Relaxed structures: Ba2FeTaO6

In Ba2FeTaO6, a fraction x of the Fe atoms was replaced by Ti. Every composition used one cell of 20 atoms with 2 of these sites, and the atoms and the lattice relaxed.

Ba4TiFeTa2O12 (I4/mmm), spin-polarized, relaxed in PBEsol (VASP):
{"group": "I4/mmm", "cell": {"a": 5.696, "c": 16.284}, "sites": [["Ba", "8g", 0, 0.5, 0.1148], ["Fe", "2b", 0, 0, 0.5], ["O", "4e", 0, 0, 0.1274], ["O", "4e", 0, 0, 0.3696], ["O", "8f", 0.25, 0.25, 0.25], ["O", "8h", 0.2424, 0.2424, 0], ["Ta", "4e", 0, 0, 0.2505], ["Ti", "2a", 0, 0, 0]]}
